Relaxed structures: Mn2Fe9Co5

One point defect at a time was put into Mn2Fe9Co5: Mn vacancy (site 1 of 2); Mn vacancy (site 2 of 2); Co vacancy (site 3 of 3). The perfect cell has 32 atoms. Its lattice was held, and the atoms relaxed.

Mn2Fe9Co5 (P4/mmm), spin-polarized, relaxed in r2SCAN:
{"group": "P4/mmm", "cell": {"a": 5.73, "c": 5.701}, "sites": [["Co", "1b", 0, 0, 0.5], ["Co", "2e", 0, 0.5, 0.5], ["Co", "2f", 0, 0.5, 0], ["Fe", "1a", 0, 0, 0], ["Fe", "8r", 0.2438, 0.2438, 0.2508], ["Mn", "1c", 0.5, 0.5, 0], ["Mn", "1d", 0.5, 0.5, 0.5]]}

A neutral Mn vacancy (site 1 of 2) in Mn2Fe9Co5 (P4/mmm), 32-atom cell, spin-polarized, relaxed in r2SCAN:
{"group": "I4/mmm", "cell": {"a": 8.104, "c": 11.401}, "sites": [["Co", "4d", 0, 0.5, 0.25], ["Co", "8f", 0.25, 0.25, 0.25], ["Co", "8h", 0.2469, 0.2469, 0.5], ["Fe", "4c", 0, 0.5, 0], ["Fe", "16n", 0, 0.2437, 0.1193], ["Fe", "16n", 0, 0.2596, 0.3733], ["Mn", "2b", 0, 0, 0.5], ["Mn", "4e", 0, 0, 0.2572]]}

A neutral Mn vacancy (site 1 of 2) in Mn2Fe9Co5 (P4/mmm), 32-atom cell, spin-polarized, relaxed in PBEsol:
{"group": "I4/mmm", "cell": {"a": 7.945, "c": 11.103}, "sites": [["Co", "4d", 0, 0.5, 0.25], ["Co", "8f", 0.25, 0.25, 0.25], ["Co", "8h", 0.249, 0.249, 0.5], ["Fe", "4c", 0, 0.5, 0], ["Fe", "16n", 0, 0.2422, 0.1218], ["Fe", "16n", 0, 0.2506, 0.3746], ["Mn", "2b", 0, 0, 0.5], ["Mn", "4e", 0, 0, 0.2531]]}

A neutral Mn vacancy (site 2 of 2) in Mn2Fe9Co5 (P4/mmm), 32-atom cell, spin-polarized, relaxed in r2SCAN:
{"group": "I4/mmm", "cell": {"a": 8.104, "c": 11.401}, "sites": [["Co", "4c", 0, 0.5, 0], ["Co", "8f", 0.25, 0.25, 0.25], ["Co", "8h", 0.2474, 0.2474, 0.5], ["Fe", "4d", 0, 0.5, 0.25], ["Fe", "16n", 0, 0.2437, 0.1189], ["Fe", "16n", 0, 0.2594, 0.3747], ["Mn", "2b", 0, 0, 0.5], ["Mn", "4e", 0, 0, 0.2572]]}

A neutral Mn vacancy (site 2 of 2) in Mn2Fe9Co5 (P4/mmm), 32-atom cell, spin-polarized, relaxed in PBEsol:
{"group": "I4/mmm", "cell": {"a": 7.945, "c": 11.103}, "sites": [["Co", "4c", 0, 0.5, 0], ["Co", "8f", 0.25, 0.25, 0.25], ["Co", "8h", 0.2491, 0.2491, 0.5], ["Fe", "4d", 0, 0.5, 0.25], ["Fe", "16n", 0, 0.2419, 0.1221], ["Fe", "16n", 0, 0.2508, 0.3747], ["Mn", "2b", 0, 0, 0.5], ["Mn", "4e", 0, 0, 0.2533]]}

A neutral Co vacancy (site 3 of 3) in Mn2Fe9Co5 (P4/mmm), 32-atom cell, spin-polarized, relaxed in r2SCAN:
{"group": "I4/mmm", "cell": {"a": 8.104, "c": 11.401}, "sites": [["Co", "2a", 0, 0, 0], ["Co", "8f", 0.25, 0.25, 0.25], ["Co", "8h", 0.2473, 0.2473, 0], ["Fe", "4e", 0, 0, 0.2481], ["Fe", "16n", 0, 0.2363, 0.3807], ["Fe", "16n", 0, 0.2439, 0.1251], ["Mn", "4c", 0, 0.5, 0], ["Mn", "4d", 0, 0.5, 0.25]]}

A neutral Co vacancy (site 3 of 3) in Mn2Fe9Co5 (P4/mmm), 32-atom cell, spin-polarized, relaxed in PBEsol:
{"group": "I4/mmm", "cell": {"a": 7.945, "c": 11.103}, "sites": [["Co", "2a", 0, 0, 0], ["Co", "8f", 0.25, 0.25, 0.25], ["Co", "8h", 0.2483, 0.2483, 0], ["Fe", "4e", 0, 0, 0.2483], ["Fe", "16n", 0, 0.2441, 0.3784], ["Fe", "16n", 0, 0.2518, 0.1257], ["Mn", "4c", 0, 0.5, 0], ["Mn", "4d", 0, 0.5, 0.25]]}
